Relaxed structures: Zn4TeSSe2

In Zn4TeSSe2, every Zn atom was replaced by Mg or Hg. Each began in the structure of Zn4TeSSe2, and the atoms and the lattice relaxed within its symmetry.

Zn4TeSSe2 (Pm), relaxed in PBEsol (Quantum ESPRESSO):
{"group": "Pm", "cell": {"a": 6.575, "b": 4.005, "c": 6.937, "beta": 90.0}, "sites": [["S", "1a", 0.8791, 0, 0.3256], ["Se", "1b", 0.3757, 0.5, 0.1745], ["Se", "1b", 0.8737, 0.5, 0.8384], ["Te", "1a", 0.3691, 0, 0.6615], ["Zn", "1a", 0.5243, 0, 0.319], ["Zn", "1a", 0.9731, 0, 0.6543], ["Zn", "1b", 0.5053, 0.5, 0.8511], ["Zn", "1b", 0.9997, 0.5, 0.1756]]}

Mg4TeSSe2 (Pm), relaxed in PBEsol (Quantum ESPRESSO):
{"group": "Pm", "cell": {"a": 6.823, "b": 4.246, "c": 7.386, "beta": 90.01}, "sites": [["Mg", "1a", 0.5237, 0, 0.3147], ["Mg", "1a", 0.962, 0, 0.6564], ["Mg", "1b", 0.5047, 0.5, 0.8504], ["Mg", "1b", 0.998, 0.5, 0.1784], ["S", "1a", 0.8836, 0, 0.3267], ["Se", "1b", 0.3784, 0.5, 0.1733], ["Se", "1b", 0.8796, 0.5, 0.8425], ["Te", "1a", 0.3701, 0, 0.6575]]}
